Monoclinic Cu2B2SSe3 from first principles

This crystal was built from Cu2B2SSe3 (C2) by rearranging the S and Se atoms into a pattern of space group Pc.

Method
The geometry is from HSE06 (VASP, 520 eV cutoff) under symmetry constraints. Values from r2SCAN (VASP) follow a separate relaxation.

Computing times, on virtual CPUs of a shared AMD EPYC server
Method | k-points | One run
HSE06 (VASP) | 2×2×2 | 6.3 min on 12 CPUs
r2SCAN (VASP) | 4×4×4 | 3.7 min on 12 CPUs
MS0 (VASP) | 4×4×4 | 18 min on 6 CPUs
M06-SX (VASP) | 3×3×2 | 8.6 min on 16 CPUs
One run is the wall time to compute the 16-atom cell from scratch, at fixed geometry with those k-points, plus any analysis of its bands, orbitals and charges, which differs between methods. Semilocal runs correct the energies, forces and stresses of HSE06 (VASP) for a coarse k-mesh, and a single run's time leaves them out.

The formation energy's elemental references include the S8 molecule. The HSE06 k-mesh is coarse, which can put its gap about 0.1 eV off.

Structure
The crystal is monoclinic (Pc). Its primitive cell in POSCAR format:
Cu2B2SSe3
1.0
-5.3443 -2.602 0.1174
-2.9345 2.6485 -4.5477
2.4562 -5.2543 -4.6449
B S Se Cu
4 2 6 4
Direct
0.2754 0.4825 0.1199
0.7745 0.9816 0.6326
0.7754 0.4825 0.8922
0.2745 0.9816 0.3795
0.6138 0.3924 0.0981
0.1138 0.3924 0.9141
0.1269 0.8813 0.6081
0.1715 0.835 0.1532
0.6759 0.3329 0.66
0.6715 0.835 0.859
0.1759 0.3329 0.3521
0.6269 0.8813 0.4041
0.2648 0.4749 0.644
0.763 0.0109 0.1304
0.7648 0.4749 0.3681
0.263 0.0109 0.8817

Properties
Property | Method and value
Band gap (eV) | HSE06 gives 2.40, r2SCAN gives 1.69
Formation energy (eV/atom) | HSE06 gives −0.292, r2SCAN gives −0.249
Volume per atom (Å³) | HSE06 gives 16.19, r2SCAN gives 16.15

In HSE06 the gap is direct in this ordered cell; the valence edge is mainly Se p and Cu d.

Stability
At 0 K, the machine-learned potential MACE-MPA-0+D3(BJ) finds no imaginary vibration in a supercell of 64 atoms. In HSE06 another ordering, of space group P1, lies 4 meV/atom lower.